Tetragonal Ti4TaRh3 from first principles

Ti4TaRh3 was built from Ti4MoCu3 (P4/mmm) by replacing Mo by Ta, then replacing Cu by Rh.

The DFT code relaxed the cell in r2SCAN, with the DFT code's soft PAW datasets, plane waves to 500 eV, Gaussian smearing of 0.1 eV. A copy was also relaxed with PBEsol.

Computing times, on virtual CPUs of a shared Intel Xeon server
Method | k-points | One run
r2SCAN | 13×13×2 | 1.8 min on 1 CPU
PBEsol | 13×13×2 | 53 s on 1 CPU
r2SCAN+rVV10 | 13×13×2 | 70 s on 1 CPU
One run is the wall time to compute the 8-atom cell from scratch, at fixed geometry with those k-points, plus any analysis of its bands, orbitals and charges, which differs between methods.

The cell's proportions changed by 42% as it relaxed. A machine-learned potential finds that this structure, once disturbed, distorts and gains at least 5 meV per atom. The density of states is a broadened average over interpolated bands, and can be 20% or more from the value at the Fermi level itself.

Formation energy (eV/atom): r2SCAN gives −0.631, PBEsol gives −0.589
Volume per atom (Å³): r2SCAN gives 15.37, PBEsol gives 15.04
Density of states at E_F (states/eV per atom): r2SCAN gives 0.97, PBEsol gives 1.02
Highest phonon at Γ (cm⁻¹): r2SCAN gives 288, PBEsol gives 293

It has no band gap in r2SCAN, and the states at the Fermi level are mainly Ti d and Rh d. The hybrid HISS in a DFT program has no result, as it relaxes the parent to another structure. The machine-learned potential SevenNet-l3i5 has no result, as it relaxes the parent to another structure.

At 0 K, r2SCAN finds no imaginary vibration at the zone centre, though PBEsol finds it unstable against strain.

Tetragonal, P4/mmm (No. 123), with a = 3.124 Å, c = 12.599 Å
Ti 2g (0, 0, 0.1367), 2g (0, 0, 0.3797)
Rh 1d (1/2, 1/2, 1/2), 2h (1/2, 1/2, 0.2629)
Ta 1c (1/2, 1/2, 0)